Tetragonal Sc2NbAs3 from first principles

This crystal was derived from Sc2TiAs3 (I4/mmm) by replacing Ti by Nb.

The geometry is from r2SCAN (VASP, 450 eV cutoff) under symmetry constraints. Single-point runs followed with the hybrid HSE06 (VASP). Values from PBEsol (VASP) and the machine-learned potential PET-OMat-S follow a separate relaxation.

Computing times, on virtual CPUs of a shared Intel Xeon server
Method | k-points | One run
r2SCAN (VASP) | 10×10×10 | not given
r2SCAN (GPAW) | 10×10×10 | 29 min on 8 CPUs
PBEsol (VASP) | 10×10×10 | not given
LAK (VASP) | 10×10×10 | not given
SCAN+rVV10 (VASP) | 10×10×10 | not given
HSE06 (VASP) | 8×8×8 | not given
PET-OMat-S | n/a | under 1 s on 1 CPU
PBEsol+DMFT (w2dynamics) | 10×10×10 | not given
One run is the wall time to compute the 6-atom cell from scratch, at fixed geometry with those k-points, plus any analysis of its bands, orbitals and charges, which differs between methods. HSE06 (VASP) takes its exact exchange from every second k-point along each axis. DMFT's k-points and times are for primitive cells, which can have fewer atoms, and one run covers its bands and all the iterations of its loop.

A machine-learned potential finds that this structure, once disturbed, distorts and gains at least 20 meV per atom. HSE06 tends to make a metal's bands too wide and its moments too large, so a GGA is often nearer to measurement. The density of states is a broadened average over interpolated bands, and can be 20% or more from the value at the Fermi level itself.

data_Sc2NbAs3
_symmetry_space_group_name_H-M 'I4/mmm'
_symmetry_Int_Tables_number 139
_cell_length_a 3.803
_cell_length_b 3.803
_cell_length_c 16.197
_cell_angle_alpha 90
_cell_angle_beta 90
_cell_angle_gamma 90
loop_
_atom_site_label
_atom_site_fract_x
_atom_site_fract_y
_atom_site_fract_z
Sc1 0 0 0.3339
Nb1 0 0 0
As1 0 0 0.5
As2 0 0 0.1646

Method | Formation energy (eV/atom) | Volume per atom (Å³) | Bulk modulus (GPa) | Density of states at E_F (states/eV per atom)
r2SCAN | −1.178 | 19.52 | n/a | 0.55
HSE06 | n/a | n/a | n/a | 0.41
PBEsol | −1.036 | 18.90 | n/a | 0.55
PET-OMat-S | −0.984 | 19.71 | 101 | n/a

It has no band gap in r2SCAN, and the states at the Fermi level are mainly Nb d and Sc d. It has none in HSE06 either. Dynamical mean-field theory (PBEsol+DMFT in w2dynamics; U = 3 eV and J = 0.48 eV on Nb d; a static U of 2 eV on As p) describes the paramagnet at 600 K. Such results depend on U and J, and some true Mott insulators stay metals. The paramagnet is a Fermi liquid. It has a mass enhancement of 1.2 and no large unscreened d moment.

At 0 K, PET-OMat-S finds it unstable, with imaginary vibration in a supercell of 24 atoms (down to 97i cm⁻¹).